Crystal record: Li3MgGa4 (P-4m2)

This crystal was modelled from Li3MgIn4 (P-4m2; itself made from LiIn by substitution) by replacing In by Ga.

Method
Structure relaxed by r2SCAN in the program VASP. Relaxed separately: the machine-learned potential PET-OMAD-S.

Computing times, on virtual CPUs of a shared Intel Xeon server
Method | k-points | One run
r2SCAN (VASP) | 7×7×6 | 3.9 min on 1 CPU
PET-OMAD-S | n/a | under 1 s on 1 CPU
One run is the wall time to compute the 8-atom cell from scratch, at fixed geometry with those k-points, plus any analysis of its bands, orbitals and charges, which differs between methods.

A machine-learned potential finds that this structure, once disturbed, distorts and gains at least 48 meV per atom. The density of states is a broadened average over interpolated bands, and can be 20% or more from the value at the Fermi level itself.

Structure
The crystal is tetragonal (P-4m2). Its primitive cell in JSON:
{"lattice_angstrom": [[4.6478, 0.0, 0.0], [0.0, 4.6478, 0.0], [0.0, 0.0, 5.9803]], "species": ["Li", "Li", "Li", "Mg", "Ga", "Ga", "Ga", "Ga"], "fractional": [[0.0, 0.0, 0.5], [0.0, 0.5, 0.7386], [0.5, 0.0, 0.2614], [0.5, 0.5, 0.0], [0.0, 0.0, 0.0], [0.0, 0.5, 0.2527], [0.5, 0.5, 0.5], [0.5, 0.0, 0.7473]]}

Properties
Property | r2SCAN | PET-OMAD-S
Formation energy (eV/atom) | −0.228 | −0.220
Volume per atom (Å³) | 16.15 | 16.20
Density of states at E_F (states/eV per atom) | 0.31 | n/a

It has no band gap in r2SCAN, and the states at the Fermi level are mainly Ga s and Ga p.

Stability
At 0 K, PET-OMAD-S finds it unstable, with imaginary vibration at the zone centre (down to 92i cm⁻¹).